Relaxed structures: ZrMo2O8

Biaxial strain was applied to ZrMo2O8 in the (010) plane. Positive strain is tensile. The atoms and the rest of the lattice relaxed, so that the only stress is the imposed one.

ZrMo2O8 (C2/c), relaxed in PBE (GPAW):
{"group": "C2/c", "cell": {"a": 11.439, "b": 8.089, "c": 7.557, "beta": 122.39}, "sites": [["Mo", "8f", 0.2137, 0.2788, 0.7585], ["O", "8f", 0.0939, 0.1149, 0.5789], ["O", "8f", 0.1245, 0.4566, 0.67], ["O", "8f", 0.1492, 0.1969, 0.2858], ["O", "8f", 0.1549, 0.1605, 0.9382], ["Zr", "4e", 0, 0.0195, 0.25]]}

ZrMo2O8 (C2/c), -3% biaxial strain in the (010) plane, relaxed in PBE (GPAW):
{"group": "C2/c", "cell": {"a": 11.093, "b": 8.516, "c": 7.33, "beta": 122.39}, "sites": [["Mo", "8f", 0.2134, 0.2717, 0.7538], ["O", "8f", 0.0996, 0.1022, 0.5845], ["O", "8f", 0.1137, 0.4341, 0.6518], ["O", "8f", 0.1431, 0.203, 0.2854], ["O", "8f", 0.1573, 0.1587, 0.942], ["Zr", "4e", 0, 0.0179, 0.25]]}

ZrMo2O8 (C2/c), -1.5% biaxial strain in the (010) plane, relaxed in PBE (GPAW):
{"group": "C2/c", "cell": {"a": 11.264, "b": 8.277, "c": 7.443, "beta": 122.39}, "sites": [["Mo", "8f", 0.2132, 0.2762, 0.7563], ["O", "8f", 0.0958, 0.1094, 0.581], ["O", "8f", 0.1198, 0.4475, 0.6624], ["O", "8f", 0.1467, 0.2002, 0.2863], ["O", "8f", 0.1561, 0.1594, 0.94], ["Zr", "4e", 0, 0.019, 0.25]]}

ZrMo2O8 (C2/c), +1.5% biaxial strain in the (010) plane, relaxed in PBE (GPAW):
{"group": "C2/c", "cell": {"a": 11.607, "b": 7.941, "c": 7.67, "beta": 122.39}, "sites": [["Mo", "8f", 0.2148, 0.2796, 0.7607], ["O", "8f", 0.0936, 0.1186, 0.5781], ["O", "8f", 0.1289, 0.4624, 0.6753], ["O", "8f", 0.15, 0.1945, 0.2836], ["O", "8f", 0.1538, 0.1617, 0.9364], ["Zr", "4e", 0, 0.0196, 0.25]]}

ZrMo2O8 (C2/c), +3% biaxial strain in the (010) plane, relaxed in PBE (GPAW):
{"group": "C2/c", "cell": {"a": 11.779, "b": 7.812, "c": 7.783, "beta": 122.39}, "sites": [["Mo", "8f", 0.2167, 0.2793, 0.7629], ["O", "8f", 0.0942, 0.1216, 0.578], ["O", "8f", 0.134, 0.4668, 0.6797], ["O", "8f", 0.1495, 0.1928, 0.2802], ["O", "8f", 0.1529, 0.163, 0.9345], ["Zr", "4e", 0, 0.0192, 0.25]]}

ZrMo2O8 (C2/c), +3% biaxial strain in the (010) plane, other dimensions held, relaxed in PBE (GPAW):
{"group": "C2/c", "cell": {"a": 11.779, "b": 8.093, "c": 7.783, "beta": 122.39}, "sites": [["Mo", "8f", 0.2143, 0.2774, 0.762], ["O", "8f", 0.096, 0.1205, 0.5764], ["O", "8f", 0.1281, 0.4558, 0.6805], ["O", "8f", 0.1501, 0.189, 0.2767], ["O", "8f", 0.1549, 0.1593, 0.9339], ["Zr", "4e", 0, 0.0197, 0.25]]}
